Relaxed structures: YAgS2

One point defect at a time was put into YAgS2: S vacancy (site 2 of 2); Y vacancy; Ag vacancy. The perfect cell has 32 atoms. Its lattice was held, and the atoms relaxed.

YAgS2 (C2/m), relaxed in r2SCAN+D3(BJ):
{"group": "C2/m", "cell": {"a": 14.114, "b": 4.023, "c": 6.878, "beta": 113.03}, "sites": [["Ag", "4i", 0.0328, 0, 0.3054], ["S", "4i", 0.1363, 0, 0.9928], ["S", "4i", 0.138, 0.5, 0.4984], ["Y", "4i", 0.2472, 0.5, 0.2435]]}

A neutral S vacancy (site 2 of 2) in YAgS2 (C2/m), 32-atom cell, relaxed in r2SCAN:
31
Lattice="-3.1382 -4.0294 6.2255 -3.1382 4.0294 6.2255 -11.7773 4.0294 -6.2676" pbc="T T T"
Ag -11.979 4.029 -4.678
Ag -7.407 2.683 -1.912
Y -10.392 4.029 -1.472
S -5.342 2.034 -0.211
S -12.754 4.029 -0.095
S -12.706 0 0.007
S -2.182 0 0.096
S -9.639 2.019 0.196
Ag -7.451 2.031 1.368
Y -4.551 0 1.495
Y -11.959 2.102 1.586
Y -11.959 5.957 1.586
Ag -15.165 4.029 1.662
S -6.89 0 2.932
S -6.881 4.029 2.94
S -14.299 1.994 3.019
S -14.299 6.065 3.019
S -3.711 -2.017 3.234
S -3.711 2.017 3.234
S -11.136 4.029 3.361
Ag -10.546 1.347 4.314
Y -6.098 -2.016 4.627
Y -6.098 2.016 4.627
Ag -3.055 0 4.743
Y -13.486 4.029 4.746
S -8.48 1.996 6.014
S -5.294 0 6.331
S -12.777 2.011 6.422
Ag -10.589 1.999 7.593
Y -7.671 0 7.74
Ag -6.086 0 10.968

A neutral S vacancy (site 2 of 2) in YAgS2 (C2/m), 32-atom cell, relaxed in PBEsol:
31
Lattice="-3.1124 -3.9977 6.1256 -3.1124 3.9977 6.1256 -11.4709 3.9977 -6.0614" pbc="T T T"
Ag -11.491 3.998 -4.541
Ag -7.294 2.639 -1.767
Y -10.158 3.998 -1.385
S -5.246 2.018 -0.211
S -12.507 3.998 -0.041
S -2.105 0 0.171
S -9.405 2.009 0.285
Ag -7.227 2.012 1.426
Y -4.496 0 1.494
Y -11.736 2.077 1.63
Ag -14.644 3.998 1.646
Y -11.736 5.919 1.63
S -6.797 0 2.935
S -6.789 3.998 2.948
S -14.052 1.989 3.061
S -14.052 6.007 3.061
S -3.617 -2 3.188
S -3.617 2 3.188
S -10.871 3.998 3.37
Ag -10.406 1.359 4.359
Y -5.958 -2 4.595
Y -5.958 2 4.595
Ag -3.142 0 4.659
Y -13.183 3.998 4.741
S -8.358 1.98 5.914
S -15.556 3.998 6.153
S -5.206 0 6.3
S -12.517 1.988 6.411
Y -7.592 0 7.641
Ag -10.339 1.986 7.552
Ag -6.174 0 10.799

A neutral Y vacancy in YAgS2 (C2/m), 32-atom cell, relaxed in r2SCAN:
31
Lattice="-3.1382 -4.0294 6.2255 -3.1382 4.0294 6.2255 -11.7773 4.0294 -6.2676" pbc="T T T"
Ag -12.12 4.029 -4.219
Ag -7.415 2.231 -1.5
S -12.735 4.029 -0.225
S -5.304 2.008 -0.146
S -9.46 2.019 -0.037
S -2.109 0 0.203
Ag -14.841 4.029 1.223
Y -11.816 2.028 1.328
Y -11.816 6.031 1.328
Y -4.569 0 1.522
Ag -8.558 1.832 2.299
S -14.204 2.092 2.701
S -14.204 5.967 2.701
S -10.622 0 2.918
S -6.855 0 3.015
S -6.967 4.029 2.971
S -11.023 4.029 3.106
S -3.742 -2.024 3.255
S -3.742 2.024 3.255
Ag -2.546 0 4.211
Y -13.404 4.029 4.531
Y -6.077 -2.024 4.724
Ag -10.554 1.798 4.726
Y -6.077 2.024 4.724
S -15.77 4.029 5.931
S -8.442 2.021 6.079
S -12.598 2.01 6.189
S -5.32 0 6.404
Y -7.725 0 7.756
Ag -11.696 2.197 8.525
Ag -6.189 0 11.025

A neutral Y vacancy in YAgS2 (C2/m), 32-atom cell, relaxed in PBEsol:
31
Lattice="-3.1124 -3.9977 6.1256 -3.1124 3.9977 6.1256 -11.4709 3.9977 -6.0614" pbc="T T T"
Ag -11.875 3.998 -3.905
Ag -7.263 2.121 -1.511
S -12.364 3.998 -0.237
S -5.209 1.989 -0.122
S -9.192 1.991 0.043
S -2.035 0 0.262
Y -11.561 2.005 1.342
Ag -14.403 3.998 1.262
Y -11.561 5.991 1.342
Y -4.483 0 1.527
Ag -8.4 1.843 2.389
S -13.888 2.066 2.744
S -13.888 5.929 2.744
S -10.382 0 2.94
S -6.742 0 3.012
S -6.884 3.998 2.959
S -10.745 3.998 3.098
S -3.663 -2.021 3.218
S -3.663 2.021 3.218
Ag -2.689 0 4.246
Y -13.112 3.998 4.515
Ag -10.375 1.877 4.615
Y -5.962 -2.007 4.692
Y -5.962 2.007 4.692
S -15.484 3.998 5.86
S -8.321 2.009 6.004
S -12.304 2.007 6.169
S -5.218 0 6.362
Y -7.634 0 7.657
Ag -11.513 2.154 8.514
Ag -6.241 0 10.868

A neutral Ag vacancy in YAgS2 (C2/m), 32-atom cell, relaxed in r2SCAN:
31
Lattice="-3.1382 -4.0294 6.2255 -3.1382 4.0294 6.2255 -11.7773 4.0294 -6.2676" pbc="T T T"
Y -10.441 4.029 -1.682
Ag -7.34 2.003 -1.541
S -12.74 4.029 -0.181
S -5.294 2.018 -0.117
S -2.17 0 0.112
S -9.617 2.033 0.052
Y -11.981 2 1.492
Ag -7.654 1.995 1.548
Ag -15.074 4.029 1.525
Y -11.981 6.059 1.492
Y -4.461 0 1.555
S -6.874 0 2.945
S -14.305 2.021 2.892
S -6.899 4.029 2.926
S -14.305 6.038 2.892
S -11.138 0 3.221
S -11.121 4.029 3.202
S -3.711 -2.029 3.279
S -3.711 2.029 3.279
Y -13.551 4.029 4.573
Y -6.086 -2.042 4.676
Ag -3.022 0 4.713
Ag -10.479 2.027 4.684
Y -6.086 2.042 4.676
S -15.855 4.029 6.035
S -8.433 2.012 6.108
S -5.309 0 6.335
S -12.756 1.996 6.278
Y -7.635 0 7.79
Ag -10.793 2.035 7.773
Ag -6.272 0 11.165

A neutral Ag vacancy in YAgS2 (C2/m), 32-atom cell, relaxed in PBEsol:
31
Lattice="-3.1124 -3.9977 6.1256 -3.1124 3.9977 6.1256 -11.4709 3.9977 -6.0614" pbc="T T T"
Y -10.15 3.998 -1.551
Ag -7.298 1.987 -1.455
S -5.201 2.003 -0.126
S -12.484 3.998 -0.128
S -2.097 0 0.18
S -9.385 2.011 0.179
Ag -7.317 1.984 1.521
Y -4.41 0 1.552
Y -11.765 1.986 1.551
Ag -14.582 3.998 1.564
Y -11.765 6.01 1.551
S -6.804 3.998 2.94
S -6.775 0 2.958
S -14.05 1.987 2.952
S -14.05 6.008 2.952
S -3.607 -2.016 3.231
S -10.872 0 3.229
S -3.607 2.016 3.231
S -10.874 3.998 3.21
Y -5.942 -2.025 4.636
Y -5.942 2.025 4.636
Y -13.274 3.998 4.589
Ag -3.119 0 4.652
Ag -10.41 2.011 4.671
S -8.313 1.995 5.999
S -15.585 3.998 6.004
S -5.211 0 6.306
S -12.497 1.986 6.305
Ag -10.43 2.014 7.647
Y -7.561 0 7.689
Ag -6.287 0 10.943

A neutral Ag vacancy in YAgS2 (C2/m), 32-atom cell, relaxed in r2SCAN+D3(BJ):
31
Lattice="-2.8433 -4.0225 6.2631 -2.8433 4.0225 6.2631 -11.2663 4.0225 -6.6058" pbc="T T T"
Ag -6.797 2.002 -1.961
Y -9.883 4.023 -1.861
S -12.159 4.023 -0.362
S -8.984 2.027 -0.19
S -5.091 2.011 -0.167
S -1.94 0 0.005
Y -11.334 1.997 1.251
Y -11.334 6.048 1.251
Y -4.206 0 1.443
Ag -14.419 4.023 1.526
Ag -7.574 1.994 1.836
S -13.556 2.009 2.794
S -13.556 6.036 2.794
S -10.386 0 2.924
S -10.371 4.023 2.902
S -6.532 4.023 2.948
S -6.509 0 2.972
S -3.345 -2.025 3.112
S -3.345 2.025 3.112
Ag -9.641 2.02 4.302
Ag -2.555 0 4.42
Y -12.695 4.023 4.417
Y -5.626 -2.041 4.658
Y -5.626 2.041 4.658
S -14.96 4.023 5.892
S -11.827 1.996 6.073
S -7.934 2.012 6.096
S -4.776 0 6.257
Y -7.08 0 7.704
Ag -10.418 2.029 8.099
Ag -5.562 0 10.896
